Computed properties of Pd9CdIn2 (P-3m1)

Pd9CdIn2 was derived from Pd3In (Pm-3m) by replacing 33.3% of the In by Cd in an ordered pattern.

How was it computed?
The geometry is from r2SCAN (our DFT code, 500 eV cutoff) under symmetry constraints. Values from the hybrid HSE06 (our DFT code) and PBEsol (our DFT code) follow a separate relaxation.

Computing times, on virtual CPUs of a shared AMD EPYC server
Method | k-points | One run
r2SCAN (our DFT code) | 7×7×5 | 86 s on 1 CPU
PBEsol (our DFT code) | 7×7×5 | 57 s on 1 CPU
revTPSS (VASP) | 7×7×5 | not given
HSE12 (our DFT code) | 7×7×5 | 47 s on 12 CPUs
HSE06 (our DFT code) | 7×7×5 | 44 s on 12 CPUs
One run is the wall time to compute the 12-atom cell from scratch, at fixed geometry with those k-points, plus any analysis of its bands, orbitals and charges, which differs between methods.

HSE06 tends to make a metal's bands too wide and its moments too large, so a GGA is often nearer to measurement. The density of states is a broadened average over interpolated bands, and can be 20% or more from the value at the Fermi level itself.

Where are the atoms?
The crystal is trigonal (P-3m1). Its primitive cell in POSCAR format:
Pd9CdIn2
1.0
3.9965 0 3.9965
0 3.9965 3.9965
-3.9953 -3.9953 3.9953
Pd Cd In
9 1 2
Direct
0 0.5 0
0.3345 0.8328 0.3349
0.6655 0.1672 0.6651
0.5 0 0
0.8328 0.3345 0.3349
0.1672 0.6655 0.6651
0.1672 0.1672 0.6651
0.5 0.5 0
0.8328 0.8328 0.3349
0 0 0
0.3333 0.3333 0.3308
0.6667 0.6667 0.6692

What is known of its stability?
At 0 K, r2SCAN finds no imaginary vibration at the zone centre.

What does the calculation predict?
Formation energy (eV/atom): r2SCAN gives −0.413, HSE06 gives −0.533, PBEsol gives −0.376
Volume per atom (Å³): r2SCAN gives 15.95, HSE06 gives 16.03, PBEsol gives 15.59
Bulk modulus (GPa): PBEsol gives 171
Density of states within 0.4 eV of E_F (states/eV per atom): r2SCAN gives 0.78, HSE06 gives 0.58, PBEsol gives 0.84
Shear modulus (GPa): PBEsol gives 41
Debye temperature from elasticity (K): PBEsol gives 252

It has no band gap in r2SCAN, and the states at the Fermi level are mainly Pd d. It has none in HSE12 or HSE06 either.